Relaxed structures: PtSSe

The S and Se atoms of PtSSe were arranged in different patterns on the sites that they share. All patterns used one cell of 12 atoms with 8 of these sites, and the atoms and the lattice relaxed.

PtSSe (P3m1), P3m1 order with 25% unlike pairs, relaxed in PBE+D3(BJ) (VASP):
{"group": "P3m1", "cell": {"a": 3.638, "c": 10.334}, "sites": [["Pt", "1a", 0, 0, 0.1235], ["Pt", "1c", "2/3", "1/3", 0.6269], ["S", "1a", 0, 0, 0.741], ["S", "1b", "1/3", "2/3", 0.5123], ["Se", "1b", "1/3", "2/3", 0.9919], ["Se", "1c", "2/3", "1/3", 0.2544]]}

PtSSe (P63mc), relaxed in PBE+D3(BJ) (VASP):
{"group": "P6_3mc", "cell": {"a": 3.645, "c": 10.254}, "sites": [["Pt", "2b", "1/3", "2/3", 0.6225], ["S", "2a", 0, 0, 0.0054], ["Se", "2b", "1/3", "2/3", 0.2523]]}

PtSSe (P3m1), P3m1 order with 38% unlike pairs, relaxed in PBE+D3(BJ) (VASP):
{"group": "P3m1", "cell": {"a": 3.643, "c": 20.613}, "sites": [["Pt", "1a", 0, 0, 0.06], ["Pt", "1a", 0, 0, 0.5593], ["Pt", "1c", "2/3", "1/3", 0.3207], ["Pt", "1c", "2/3", "1/3", 0.8096], ["S", "1a", 0, 0, 0.3786], ["S", "1b", "1/3", "2/3", 0.0016], ["S", "1b", "1/3", "2/3", 0.5011], ["S", "1b", "1/3", "2/3", 0.7512], ["Se", "1a", 0, 0, 0.8741], ["Se", "1b", "1/3", "2/3", 0.2558], ["Se", "1c", "2/3", "1/3", 0.1247], ["Se", "1c", "2/3", "1/3", 0.6238]]}

PtSSe (P3m1), P3m1 order with 12% unlike pairs, relaxed in PBE+D3(BJ) (VASP):
{"group": "P3m1", "cell": {"a": 3.639, "c": 20.693}, "sites": [["Pt", "1a", 0, 0, 0.0747], ["Pt", "1a", 0, 0, 0.5523], ["Pt", "1c", "2/3", "1/3", 0.3138], ["Pt", "1c", "2/3", "1/3", 0.8133], ["S", "1a", 0, 0, 0.3705], ["S", "1b", "1/3", "2/3", 0.2568], ["S", "1b", "1/3", "2/3", 0.4942], ["S", "1c", "2/3", "1/3", 0.1324], ["Se", "1a", 0, 0, 0.8787], ["Se", "1b", "1/3", "2/3", 0.0099], ["Se", "1b", "1/3", "2/3", 0.7474], ["Se", "1c", "2/3", "1/3", 0.6167]]}
